Relaxed structures: In2Te3

Films of In2Te3 with (0001) faces were cut to different thicknesses. Each has the bulk's composition, and bare surfaces. The in-plane lattice was held at the bulk's, and all atoms relaxed.

The (0001) surface of In2Te3 (R-3c), 6.7 Å film, relaxed in r2SCAN (VASP):
10
Lattice="7.4968 0 0 -3.7484 6.4924 0 0 0 18.7688" pbc="T T F"
Te 2.378 0.21 7.546
Te 6.126 1.954 7.546
Te 2.742 4.328 7.546
In 0 4.328 7.704
In 0 0 9.384
In 3.748 2.164 9.384
In 0 4.328 11.065
Te 5.119 0.21 11.223
Te 1.371 1.954 11.223
Te 4.755 4.328 11.223

The (0001) surface of In2Te3 (R-3c), 6.7 Å film, relaxed in PBEsol (VASP):
10
Lattice="7.4416 0 0 -3.7208 6.4446 0 0 0 18.7688" pbc="T T F"
Te 2.351 0.224 7.552
Te 6.072 1.925 7.552
Te 2.739 4.296 7.552
In 0 4.296 7.758
In 0 0 9.384
In 3.721 2.148 9.384
In 0 4.296 11.011
Te 5.09 0.224 11.217
Te 1.369 1.925 11.217
Te 4.703 4.296 11.217

The (0001) surface of In2Te3 (R-3c), 10.0 Å film, relaxed in r2SCAN (VASP):
15
Lattice="7.4968 0 0 -3.7484 6.4924 0 0 0 22.1017" pbc="T T F"
Te 2.499 0 7.599
Te -1.25 2.164 7.599
Te 2.499 4.328 7.599
In 0 0 9.06
In 3.748 2.164 9.06
In 0 4.328 9.06
Te 4.998 0 11.051
Te 1.249 2.164 11.051
Te -2.499 4.328 11.051
In 0 0 13.042
In 3.748 2.164 13.041
In 0 4.328 13.041
Te 2.499 0 14.502
Te -1.25 2.164 14.502
Te 2.499 4.328 14.502

The (0001) surface of In2Te3 (R-3c), 10.0 Å film, relaxed in PBEsol (VASP):
15
Lattice="7.4416 0 0 -3.7208 6.4446 0 0 0 22.1017" pbc="T T F"
Te 2.481 0 7.622
Te -1.241 2.149 7.622
Te 2.48 4.296 7.622
In 0 0 9.089
In 3.721 2.148 9.092
In 0 4.296 9.091
Te 4.962 0 11.051
Te 1.24 2.148 11.051
Te -2.481 4.297 11.051
In 0 0 13.012
In 3.721 2.148 13.01
In 0 4.296 13.01
Te 2.481 0 14.48
Te -1.241 2.149 14.48
Te 2.48 4.296 14.48

The (0001) surface of In2Te3 (R-3c), 13.3 Å film, relaxed in r2SCAN (VASP):
20
Lattice="7.4968 0 0 -3.7484 6.4924 0 0 0 25.4345" pbc="T T F"
Te 2.566 0.117 7.541
Te 6.112 2.164 7.541
Te 2.566 4.211 7.541
In 0 0 8.838
In 0 4.328 8.838
In 3.748 2.164 9.297
Te 1.156 2.164 10.962
Te -2.452 4.409 10.962
Te 1.296 6.412 10.962
In 0 0 12.717
In 0 4.328 12.717
Te -1.156 2.164 14.472
Te 2.452 4.409 14.472
Te -1.296 6.412 14.472
In 3.748 2.164 16.137
In 0 0 16.596
In 0 4.328 16.596
Te 4.93 0.117 17.894
Te 1.384 2.164 17.894
Te 4.93 4.211 17.894

The (0001) surface of In2Te3 (R-3c), 13.3 Å film, relaxed in PBEsol (VASP):
20
Lattice="7.4416 0 0 -3.7208 6.4446 0 0 0 25.4345" pbc="T T F"
Te 2.558 0.134 7.574
Te 6.047 2.148 7.574
Te 2.558 4.163 7.574
In 0 0 8.877
In 0 4.296 8.877
In 3.721 2.148 9.35
Te 1.132 2.148 10.96
Te -2.427 4.39 10.96
Te 1.295 6.351 10.96
In 0 0 12.718
In 0 4.296 12.717
Te -1.132 2.148 14.475
Te 2.426 4.39 14.475
Te -1.294 6.351 14.475
In 3.721 2.148 16.084
In 0 0 16.557
In 0 4.296 16.557
Te 4.884 0.134 17.86
Te 1.395 2.148 17.86
Te 4.884 4.163 17.86
